Computed properties of Nd2Au2GaBi (P-6m2)

The starting structure is that of SmAuPb (P6_3/mmc), with Pb replaced by equal parts of Ga and Bi and Sm replaced by Nd in one ordered arrangement.

Method
We optimised the atoms and lattice with plane-wave PBEsol, keeping the symmetry. We then ran r2SCAN on the result. For comparison we relaxed it with the machine-learned potential PET-OMat-S.

Computing times, on virtual CPUs of a shared Intel Xeon (Granite Rapids) server
Method | k-points | One run
PBEsol | 10×10×5 | 2.7 min on 4 CPUs
r2SCAN | 10×10×5 | 5.6 min on 2 CPUs
PET-OMat-S | n/a | under 1 s on 1 CPU
One run is the wall time to compute the 6-atom cell from scratch, at fixed geometry with those k-points, plus any analysis of its bands, orbitals and charges, which differs between methods.

A machine-learned potential finds that this structure, once disturbed, distorts and gains at least 68 meV per atom. PBEsol: Without U the 4f levels lie too near the Fermi level. r2SCAN: Without U the 4f levels lie too near the Fermi level. The spins were started parallel, and another order may lie lower.

Structure
data_Nd2Au2GaBi
_symmetry_space_group_name_H-M 'P-6m2'
_symmetry_Int_Tables_number 187
_cell_length_a 4.702
_cell_length_b 4.702
_cell_length_c 7.526
_cell_angle_alpha 90
_cell_angle_beta 90
_cell_angle_gamma 120
loop_
_atom_site_label
_atom_site_fract_x
_atom_site_fract_y
_atom_site_fract_z
Ga1 0.6667 0.3333 0.5
Nd1 0 0 0.2702
Au1 0.6667 0.3333 0
Au2 0.3333 0.6667 0.5
Bi1 0.3333 0.6667 0

Properties
Property | PBEsol | PET-OMat-S | r2SCAN
Formation energy (eV/atom) | −0.668 | −0.683 | n/a
Spin moment per atom (μB) | 1.21 | n/a | 1.22
Volume per atom (Å³) | 24.02 | 25.12 | n/a
Bulk modulus (GPa) | n/a | 67 | n/a

It has no band gap in PBEsol, and the states at the Fermi level are mainly Nd f.

Stability
At 0 K, PET-OMat-S finds it unstable, with imaginary vibration at the zone centre (down to 75i cm⁻¹).